Relaxed structures: CoPdNi2Ge4

Biaxial strain was applied to CoPdNi2Ge4 in the (001) plane. Positive strain is tensile. Indices refer to the conventional cell of the ordered crystal (Pm). The atoms and the rest of the lattice relaxed, so that the only stress is the imposed one.

CoPdNi2Ge4 (Pm), relaxed in PBEsol (VASP):
{"group": "Pm", "cell": {"a": 5.42, "b": 3.409, "c": 5.921, "beta": 90.44}, "sites": [["Co", "1a", 0.0095, 0, 0.8076], ["Ge", "1a", 0.1707, 0, 0.4271], ["Ge", "1a", 0.7037, 0, 0.0691], ["Ge", "1b", 0.3003, 0.5, 0.905], ["Ge", "1b", 0.8171, 0.5, 0.6002], ["Ni", "1a", 0.5044, 0, 0.694], ["Ni", "1b", 0.9978, 0.5, 0.1861], ["Pd", "1b", 0.4965, 0.5, 0.311]]}

CoPdNi2Ge4 (Pm), -1.2% biaxial strain in the (001) plane, relaxed in PBEsol (VASP):
{"group": "Pm", "cell": {"a": 5.352, "b": 3.37, "c": 6.005, "beta": 90.5}, "sites": [["Co", "1a", 0.0094, 0, 0.8063], ["Ge", "1a", 0.1702, 0, 0.4294], ["Ge", "1a", 0.7034, 0, 0.0662], ["Ge", "1b", 0.3012, 0.5, 0.9079], ["Ge", "1b", 0.8159, 0.5, 0.599], ["Ni", "1a", 0.5039, 0, 0.6943], ["Ni", "1b", 0.9985, 0.5, 0.1869], ["Pd", "1b", 0.4974, 0.5, 0.3099]]}

CoPdNi2Ge4 (Pm), -2.4% biaxial strain in the (001) plane, relaxed in PBEsol (VASP):
{"group": "Pm", "cell": {"a": 5.287, "b": 3.329, "c": 6.091, "beta": 90.56}, "sites": [["Co", "1a", 0.009, 0, 0.8048], ["Ge", "1a", 0.17, 0, 0.4317], ["Ge", "1a", 0.7036, 0, 0.0635], ["Ge", "1b", 0.3016, 0.5, 0.9108], ["Ge", "1b", 0.8146, 0.5, 0.5976], ["Ni", "1a", 0.5033, 0, 0.6951], ["Ni", "1b", 0.9994, 0.5, 0.188], ["Pd", "1b", 0.4984, 0.5, 0.3086]]}

CoPdNi2Ge4 (Pm), -3.6% biaxial strain in the (001) plane, relaxed in PBEsol (VASP):
{"group": "Pm", "cell": {"a": 5.222, "b": 3.288, "c": 6.186, "beta": 90.63}, "sites": [["Co", "1a", 0.0084, 0, 0.8028], ["Ge", "1a", 0.1702, 0, 0.434], ["Ge", "1a", 0.7043, 0, 0.0607], ["Ge", "1b", 0.3017, 0.5, 0.9139], ["Ge", "1b", 0.8129, 0.5, 0.596], ["Ni", "1a", 0.5023, 0, 0.6964], ["Ni", "1b", 0.0004, 0.5, 0.1894], ["Pd", "1b", 0.4996, 0.5, 0.307]]}

CoPdNi2Ge4 (Pm), -3.6% biaxial strain in the (001) plane, other dimensions held, relaxed in PBEsol (VASP):
{"group": "Pm", "cell": {"a": 5.222, "b": 3.288, "c": 5.92, "beta": 90.42}, "sites": [["Co", "1a", 0.0118, 0, 0.8085], ["Ge", "1a", 0.1667, 0, 0.4301], ["Ge", "1a", 0.7, 0, 0.0643], ["Ge", "1b", 0.3052, 0.5, 0.9094], ["Ge", "1b", 0.8183, 0.5, 0.5984], ["Ni", "1a", 0.5056, 0, 0.6917], ["Ni", "1b", 0.9967, 0.5, 0.186], ["Pd", "1b", 0.4957, 0.5, 0.3115]]}
